MoCoP (P-62m)

This crystal was modelled from NbCoP (P-62m) by replacing Nb by Mo.

Method
r2SCAN: meta-GGA DFT (our DFT code), gave the structure
HSE06: hybrid DFT (our DFT code), at the r2SCAN geometry
PBEsol: plane-wave DFT (our DFT code), relaxed for itself

Computing times, on virtual CPUs of a shared AMD EPYC server
Method | k-points | One run
r2SCAN (our DFT code) | 6×6×8 | 56 s on 1 CPU
PBEsol (our DFT code) | 6×6×8 | 26 s on 1 CPU
TPSS (VASP) | 6×6×8 | not given
HSE06 (our DFT code) | 6×6×8 | 56 s on 4 CPUs
PBEsol+DMFT (w2dynamics) | 12×10×10 | not given
One run is the wall time to compute the 9-atom cell from scratch, at fixed geometry with those k-points, plus any analysis of its bands, orbitals and charges, which differs between methods. DMFT's k-points and times are for primitive cells, which can have fewer atoms, and one run covers its bands and all the iterations of its loop.

The properties listed below are for a state with no moment on Co. The formation energy's elemental references include orthorhombic P. The resistivity is only the part that phonons cause in a perfect, ordered crystal, by the Boltzmann equation with harmonic phonons and no thermal expansion. In tests, half of 74 compounds measured 1.1 to 2 times r2SCAN's value, or 1.2 to 2.1 times PBEsol's, in part from their defects. A quarter measured more, carbides often several times as much, and a few about a third less than was computed. The mean over directions is the inverse of the mean conductivity, and is near a polycrystal's value. HSE06 tends to make a metal's bands too wide and its moments too large, so a GGA is often nearer to measurement. The density of states is a broadened average over interpolated bands, and can be 20% or more from the value at the Fermi level itself.

Properties
Property | r2SCAN | HSE06 | PBEsol
Formation energy (eV/atom) | −0.560 | n/a | −0.726
Volume per atom (Å³) | 11.96 | n/a | 11.82
Resistivity from phonons at 300 K (mean over directions), in μΩ cm | n/a | n/a | 58.9
Bulk modulus (GPa) | n/a | n/a | 280
Density of states at E_F (states/eV per atom) | 0.62 | 0.25 | 0.71

It has no band gap in r2SCAN, and the states at the Fermi level are mainly Mo d and Co d. It has none in HSE06 either. Dynamical mean-field theory (PBEsol+DMFT in w2dynamics; U = 7.3 eV and J = 0.88 eV on Co d; U = 3.2 eV and J = 0.53 eV on Mo d; a static U of 2 eV on P p) describes the paramagnet at 600 K. Such results depend on U and J, and some true Mott insulators stay metals. The paramagnet is a Fermi liquid. It has a mass enhancement of 1.3 and no large unscreened d moment.

Stability
At 0 K, r2SCAN finds no imaginary vibration in a supercell of 144 atoms.

Structure
Hexagonal, P-62m (No. 189), with a = 5.758 Å, c = 3.750 Å
P 1a (0, 0, 0), 2d (1/3, 2/3, 1/2)
Co 3g (0, 0.7437, 1/2)
Mo 3f (0, 0.4090, 0)